Relaxed structures: SrLaNaSSe2

In SrLaNaSSe2, a fraction x of the Na atoms was replaced by Li. Every composition used one cell of 12 atoms with 2 of these sites, and the atoms and the lattice relaxed.

SrLaNaSSe2 (Cmcm), relaxed in r2SCAN:
{"group": "Cmcm", "cell": {"a": 4.4, "b": 13.847, "c": 10.88}, "sites": [["La", "4a", 0, 0, 0], ["Na", "4c", 0, 0.485, 0.75], ["S", "4c", 0, 0.0889, 0.75], ["Se", "8f", 0, 0.3577, 0.5608], ["Sr", "4c", 0, 0.2574, 0.25]]}

Sr2La2NaLiS2Se4 (Amm2), unstable to distortion according to a learned potential, relaxed in PBEsol:
{"group": "Amm2", "cell": {"a": 10.746, "b": 4.28, "c": 13.442}, "sites": [["La", "4c", 0.2537, 0, 0.9992], ["Li", "2b", 0.5, 0, 0.4812], ["Na", "2a", 0, 0, 0.5201], ["S", "2a", 0, 0, 0.9101], ["S", "2b", 0.5, 0, 0.0775], ["Se", "4c", 0.1927, 0, 0.6485], ["Se", "4c", 0.3252, 0, 0.3595], ["Sr", "2a", 0, 0, 0.256], ["Sr", "2b", 0.5, 0, 0.7406]]}

SrLaLiSSe2 (Cmcm), unstable to distortion according to a learned potential, relaxed in r2SCAN:
{"group": "Cmcm", "cell": {"a": 4.259, "b": 13.455, "c": 10.939}, "sites": [["La", "4a", 0, 0, 0], ["Li", "4c", 0, 0.4768, 0.75], ["S", "4c", 0, 0.0762, 0.75], ["Se", "8f", 0, 0.357, 0.5744], ["Sr", "4c", 0, 0.2585, 0.25]]}
